TiHfB2 (Amm2)

TiHfB2 was built from TiTaB2 (Amm2) by replacing Ta by Hf.

How was it computed?
Structure relaxed by r2SCAN in our DFT code. Relaxed separately: the hybrid HSE06 (our DFT code).

Computing times, on virtual CPUs of a shared AMD EPYC server
Method | k-points | One run
r2SCAN (our DFT code) | 11×11×11 | 52 s on 1 CPU
OFR2 (VASP) | 11×11×11 | not given
r2SCAN+rVV10 (our DFT code) | 11×11×11 | 30 s on 1 CPU
HSE06 (our DFT code) | 9×9×9 | 68 s on 2 CPUs
PBEsol+DMFT (w2dynamics) | 14×14×14 | not given
One run is the wall time to compute the 4-atom cell from scratch, at fixed geometry with those k-points, plus any analysis of its bands, orbitals and charges, which differs between methods. DMFT's k-points and times are for primitive cells, which can have fewer atoms, and one run covers its bands and all the iterations of its loop.

The plasma energy is the unscreened one, from the bands' slopes on the Fermi surface, which was sampled on a fine grid of its own, and not on the k-mesh. It is not the plasmon's energy, which is shifted by transitions between bands. Among metals that have been measured, Drude fits to optical data mostly come within 10% of such values for simple and noble metals. They are up to about 40% lower for transition metals and their compounds, and lower still for strongly correlated ones. The mean over directions is a root mean square. Spin-orbit coupling can matter with Hf: in tests on metals with 5d elements, it lowered the plasma energy by 5% typically and 17% at most. The resistivity is only the part that phonons cause in a perfect, ordered crystal, by the Boltzmann equation with harmonic phonons and no thermal expansion. In tests, half of 74 compounds measured 1.1 to 2 times r2SCAN's value, or 1.2 to 2.1 times PBEsol's, in part from their defects. A quarter measured more, carbides often several times as much, and a few about a third less than was computed. Spin-orbit coupling is left out, and can matter with Hf: in tests with Ta, W, Re, Ir and Pt, leaving it out put the resistivity 4 to 36% low. The mean over directions is the inverse of the mean conductivity, and is near a polycrystal's value. HSE06 tends to make a metal's bands too wide and its moments too large, so a GGA is often nearer to measurement.

Where are the atoms?
The crystal is orthorhombic (Amm2). Its primitive cell in JSON:
{"lattice_angstrom": [[3.1366, 0.0, 0.0], [0.0, 1.6979, 4.4265], [0.0, -1.6979, 4.4265]], "species": ["B", "B", "Ti", "Hf"], "fractional": [[0.0, 0.3042, 0.3042], [0.5, 0.4157, 0.4157], [0.0, 0.9941, 0.9941], [0.5, 0.7083, 0.7083]]}

What does the calculation predict?
Property | Method and value
Formation energy (eV/atom) | r2SCAN gives −0.816, HSE06 gives −0.825
Volume per atom (Å³) | r2SCAN gives 11.79, HSE06 gives 11.73
Resistivity from phonons at 300 K (mean over directions), in μΩ cm | r2SCAN gives 18.6
Drude plasma energy (mean over directions), in eV | r2SCAN gives 4.77

It has no band gap in r2SCAN, and the states at the Fermi level are mainly Ti d and Hf d. It has none in HSE06 either. Dynamical mean-field theory (PBEsol+DMFT in w2dynamics; U = 3.7 eV and J = 0.57 eV on Ti d) describes the paramagnet at 600 K. Such results depend on U and J. The paramagnet is a Fermi liquid. It has a mass enhancement of 1.1 and no large unscreened d moment.

What is known of its stability?
At 0 K, r2SCAN finds no imaginary vibration in a supercell of 256 atoms.